Computed properties of Mg3ZnTi2O8 (R-3m)

This crystal was modelled from Mg2GeO4 (Fd-3m) by replacing 25% of the Mg by Zn in an ordered pattern, then replacing Ge by Ti.

How was it computed?
The geometry is from r2SCAN (our DFT code, 500 eV cutoff) under symmetry constraints. Single-point runs followed with the hybrid HSE06 (VASP). Values from PBEsol (our DFT code) follow a separate relaxation.

Computing times, on virtual CPUs of a shared AMD EPYC server
Method | k-points | One run
r2SCAN (our DFT code) | 5×5×5 | 24 s on 1 CPU
PBEsol (our DFT code) | 5×5×5 | 18 s on 1 CPU
r2SCAN+D3(BJ) (our DFT code) | 5×5×5 | 83 s on 1 CPU
HLE17 (VASP) | 5×5×5 | not given
HSE06 (VASP) | 3×3×3 | not given
DD-RSH-CAM+SOC (our DFT code) | 3×3×3 | 4.7 min on 2 CPUs
One run is the wall time to compute the 14-atom cell from scratch, at fixed geometry with those k-points, plus any analysis of its bands, orbitals and charges, which differs between methods. One run of DD-RSH-CAM+SOC (our DFT code) leaves out the run for its permittivity.

What does the calculation predict?
Property | r2SCAN | HSE06 | PBEsol
Band gap (eV) | 4.18 | 5.53 | 3.74
Formation energy (eV/atom) | −2.957 | n/a | −2.751
Volume per atom (Å³) | 10.56 | n/a | 10.55
Mean static permittivity | 10.8 | n/a | 11.4
Bulk modulus (GPa) | n/a | n/a | 165
Harmonic-mean electron mass (m_e) | n/a | n/a | 3.782

In r2SCAN the gap is indirect; the valence edge is mainly O p; the conduction edge is mainly Ti d. The hybrid DD-RSH-CAM+SOC in our DFT code disagrees on the band gap, giving 7.59 eV. The Bethe-Salpeter method HSE06+BSE in the program VASP has no result, as it failed a test of convergence.

What is known of its stability?
At 0 K, r2SCAN finds no imaginary vibration at the zone centre.

Where are the atoms?
data_Mg3ZnTi2O8
_symmetry_space_group_name_H-M 'R-3m'
_symmetry_Int_Tables_number 166
_cell_length_a 5.95
_cell_length_b 5.95
_cell_length_c 14.464
_cell_angle_alpha 90
_cell_angle_beta 90
_cell_angle_gamma 120
loop_
_atom_site_label
_atom_site_fract_x
_atom_site_fract_y
_atom_site_fract_z
O1 0 0 0.2523
O2 0.1679 0.3359 0.0821
Zn1 0 0 0.5
Mg1 0 0.5 0
Ti1 0 0 0.1251